Crystal record: K2AlO2F (P-3m1)

K2AlO2F was modelled from Li2RhO2F (P-3m1) by replacing Li by K, then replacing Rh by Al.

We optimised the atoms and lattice with plane-wave r2SCAN in our DFT code, keeping the symmetry. For comparison we relaxed it with the hybrid HSE06 (our DFT code), PBEsol (our DFT code) and the machine-learned potential PET-OMat-S.

Computing times, on virtual CPUs of a shared AMD EPYC server
Method | k-points | One run
r2SCAN (our DFT code) | 14×14×5 | 38 s on 1 CPU
PBEsol (our DFT code) | 14×14×5 | 24 s on 1 CPU
r2SCAN+rVV10 (VASP) | 14×14×5 | not given
HSE06 (our DFT code) | 13×13×5 | 49 s on 6 CPUs
PET-OMat-S | n/a | under 1 s on 1 CPU
One run is the wall time to compute the 6-atom cell from scratch, at fixed geometry with those k-points, plus any analysis of its bands, orbitals and charges, which differs between methods.

Trigonal, P-3m1 (No. 164), with a = 3.039 Å, c = 9.502 Å
K 2d (1/3, 2/3, 0.312)
O 2d (2/3, 1/3, 0.102)
F 1b (0, 0, 1/2)
Al 1a (0, 0, 0)

K has 3 F at 2.51 and 3 O at 2.66 Å; Al has 6 O at 2.00 Å.

Band gap (eV): r2SCAN gives 5.08, HSE06 gives 6.00, PBEsol gives 4.33
Formation energy (eV/atom): r2SCAN gives −2.582, HSE06 gives −2.398, PBEsol gives −2.405
Volume per atom (Å³): r2SCAN gives 12.67, HSE06 gives 12.74, PBEsol gives 12.64, PET-OMat-S gives 13.25
Bulk modulus (GPa): HSE06 gives 98, PBEsol gives 95, PET-OMat-S gives 87
Harmonic-mean electron mass (m_e): r2SCAN gives 0.459, HSE06 gives 0.438, PBEsol gives 0.427
Harmonic-mean hole mass (m_e): r2SCAN gives 4.70, PBEsol gives 4.06
Shear modulus (GPa): HSE06 gives 51, PBEsol gives 51, PET-OMat-S gives 45
Debye temperature from elasticity (K): HSE06 gives 551, PBEsol gives 550, PET-OMat-S gives 521

In r2SCAN the gap is indirect; the valence edge is mainly O p. RPA@r2SCAN in the program VASP has no result, as it didn't converge within the allowed steps.

At 0 K, r2SCAN finds no imaginary vibration at the zone centre.